Computed properties of RuNi2Ga (Fm-3m)

RuNi2Ga was derived from RuCo2Ge (Fm-3m; itself made from Co2FeSi by substitution) by replacing Co by Ni, then replacing Ge by Ga.

We optimised the atoms and lattice with plane-wave PBE in GPAW, keeping the symmetry. We then ran LAK (VASP) on the result. For comparison we relaxed it with the machine-learned potential MACE-MPA-0.

Computing times, on virtual CPUs of a shared server
Method | k-points | One run
PBE (GPAW) | 11×11×11 | 1.8 min on 4 CPUs
LAK (VASP) | 11×11×11 | not given
MACE-MPA-0 | n/a | under 1 s on 1 CPU
One run is the wall time to compute the 4-atom cell from scratch, at fixed geometry with those k-points, plus any analysis of its bands, orbitals and charges, which differs between methods.

A machine-learned potential finds that this structure, once disturbed, distorts and gains at least 96 meV per atom. The density of states is a broadened average over interpolated bands, and can be 20% or more from the value at the Fermi level itself. The Fermi velocity is from interpolated bands, which at times puts it 10 to 20% too low. Bulk RuNi2Ga was computed with parallel spins. At its relaxed geometry under PBE, one antiparallel start ends about 30 meV per magnetic atom higher, and no other order was tried.

Formation energy (eV/atom): PBE gives −0.001, MACE-MPA-0 gives −0.012
Spin moment per atom (μB): PBE gives 0.30, LAK gives 0.68
Volume per atom (Å³): PBE gives 12.57, MACE-MPA-0 gives 12.60
Density of states at E_F (states/eV per atom): PBE gives 1.44, LAK gives 0.67
Mean Fermi velocity (10⁵ m/s): PBE gives 1.6, LAK gives 4.2

It has no band gap in PBE, and the states at the Fermi level are mainly Ni d and Ru d.

At 0 K, MACE-MPA-0 finds it unstable against strain.

{"space_group": "Fm-3m (No. 225)", "abc_angstrom": [5.859, 5.859, 5.859], "angles": [90, 90, 90], "sites": [["Ni", "8c", 0.25, 0.25, 0.25], ["Ga", "4b", 0, 0, 0.5], ["Ru", "4a", 0, 0, 0]]}